Computed properties of Au2SbCl (R3m)

Au2SbCl was derived from Ag2PCl (R3m; itself made from AgSe by substitution) by replacing Ag by Au, then replacing P by Sb.

Method
GPAW relaxed the cell in PBEsol, with GPAW's PBE PAW data sets, plane waves to 550 eV, Gaussian smearing of 0.1 eV. A copy was also relaxed with PBEsol+D4 (our DFT code).

Computing times, on virtual CPUs of a shared Intel Xeon (Granite Rapids) server
Method | k-points | One run
PBEsol (GPAW) | 11×11×11 | 3.6 min on 8 CPUs
PBEsol+D4 (our DFT code) | 11×11×11 | not given
One run is the wall time to compute the 4-atom cell from scratch, at fixed geometry with those k-points, plus any analysis of its bands, orbitals and charges, which differs between methods.

A machine-learned potential finds that this structure, once disturbed, distorts and gains at least 127 meV per atom. The density of states is a broadened average over interpolated bands, and can be 20% or more from the value at the Fermi level itself. The Fermi velocity is from interpolated bands, which at times puts it 10 to 20% too low.

Structure
The crystal is trigonal (R3m). Its primitive cell in POSCAR format:
Au2SbCl
1.0
1.915 3.3169 0
-1.915 3.3169 0
0 -2.2113 8.0252
Sb Cl Au
1 1 2
Direct
0.884 0.884 0.6519
0.388 0.388 0.1641
0.9879 0.9879 0.9636
0.4902 0.4902 0.4705

Stability
In PBEsol it is unstable against its elements.

Properties
Method | Formation energy (eV/atom) | Volume per atom (Å³) | Density of states at E_F (states/eV per atom) | Mean Fermi velocity (10⁵ m/s)
PBEsol | 0.046 | 25.49 | 0.27 | 6.8
PBEsol+D4 | 0.095 | 24.20 | 0.26 | 6.9

It has no band gap in PBEsol, and the states at the Fermi level are mainly Au d and Sb p. Local-orbital PBE in the program CP2K disagrees on the volume per atom, giving 27.85 Å³. The machine-learned potential SevenNet-l3i5 has no result, as it relaxes the parent to another structure.